K3SbS4 (R3c)

K3SbS4 was derived from K3SbSe4 (R3c) by replacing Se by S.

How was it computed?
Structure relaxed by PBE in the program VASP. Relaxed separately: the machine-learned potential PET-OMAD-S+D3(BJ).

Computing times, on virtual CPUs of a shared server
Method | k-points | One run
PBE (VASP) | 4×4×4 | 5.2 min on 1 CPU
PET-OMAD-S+D3(BJ) | n/a | under 1 s on 1 CPU
One run is the wall time to compute the 16-atom cell from scratch, at fixed geometry with those k-points, plus any analysis of its bands, orbitals and charges, which differs between methods.

The formation energy's elemental references include the S8 molecule.

Where are the atoms?
The crystal is trigonal, R3c (No. 161, hexagonal axes), with a = 11.430 Å, c = 13.003 Å. Its sites are K 18b (0.4610, 0.0118, 0.0097); S 18b (0.2447, 0.4409, 0.1033), 6a (0, 0, 0.1769); Sb 6a (0, 0, 0.4956).

What is known of its stability?
At 0 K, PET-OMAD-S+D3(BJ) finds no imaginary vibration at the zone centre.

What does the calculation predict?
Band gap (eV): PBE gives 2.14
Formation energy (eV/atom): PBE gives −0.891, PET-OMAD-S+D3(BJ) gives −1.026
Volume per atom (Å³): PBE gives 30.65, PET-OMAD-S+D3(BJ) gives 26.11
Bulk modulus (GPa): PET-OMAD-S+D3(BJ) gives 22
Harmonic-mean electron mass (m_e): PBE gives 0.564
Harmonic-mean hole mass (m_e): PBE gives 1.88

In PBE the gap is direct; the valence edge is mainly S p. Local-orbital PBE in the program SIESTA disagrees on the harmonic-mean electron mass, giving 0.779 m_e.

What has been measured?
A sample of this composition has been made, with a cell that fits Cmc21 (Shao et al., 2022).